Crystal record: Dy2Ni2SiGe2 (Cmcm)

The starting structure is that of Li2Pr2Si3 (Cmcm), with Pr replaced by Dy, Li replaced by Ni, and the Si on one of its sites replaced by Ge.

VASP relaxed the atoms and the lattice in PBE, with PBE PAW potentials (Si, Ni_pv, Ge_d, Dy_3), a 520 eV cutoff, Gaussian smearing of 0.1 eV and 7×4×7 k-points along the computed cell's own vectors. The spins are collinear and spin–orbit coupling is left out, so no moment has an orbital part. An atom's moment is the part within a sphere round it, so the atoms' moments needn't add up to the cell's.

Computing times, on virtual CPUs of a shared Intel Xeon server
Method | k-points | Work | Runs | Total CPU time
PBE (VASP) | 7×4×7 | 1 cell of 14 atoms, relaxed | 6 | 12 h
A total includes any relaxation, mostly from another method's geometry, and further runs for band edges, spin states, other properties or references, whose cells and meshes can differ.

The 4f electrons of Dy are frozen in the core, as in Dy³⁺, so no computed moment includes theirs. By Hund's rules the free ion has 10 μB, from spin and orbit together, and a crystal's field can lower that. The PBE formation energy is against the pure elements, each relaxed by the same method, and has no fitted corrections. In a test on known compounds, such values lay typically 0.05 eV per atom from measured enthalpies, and over 0.18 in one case of ten. It doesn't show whether the crystal is stable against other compounds.

The crystal is orthorhombic, Cmcm (No. 63), with a = 4.082 Å, b = 17.743 Å, c = 6.663 Å. These and the sites are of the conventional cell, and the computed one has 14 atoms.

Element | Site | Position | Spin moment in PBE, without the 4f electrons of Dy (μB)
Si | 4c | 0, 0.2767, 1/4 | 0.00
Ni | 8f | 0, 0.2008, 0.5547 | 0.00
Ge | 8f | 0, 0.0676, 0.0587 | 0.00
Dy | 4c | 0, 0.4477, 1/4 | 0.00
Dy | 4c | 0, 0.6591, 1/4 | 0.00

Property | Method and value
Net spin moment of the 14-atom cell, without the 4f electrons of Dy | PBE gives 0.00 μB
Formation energy | PBE gives −0.769 eV/atom
Volume | PBE gives 17.24 Å³ per atom

In PBE the state given has no atom with a moment of 0.1 μB or more, and no gap or one of under 0.1 eV. Its spins started with sizes of 1.5 μB on Ni. The crystal was first relaxed from a start with parallel spins, and two other patterns of signs were then tried at that geometry. Both ended with much the same moments as the first. An order that wasn't tried may lie lower. The relaxation kept the symmetry of the atoms and their starting spins. Any distortions of under 0.02 Å were then averaged out.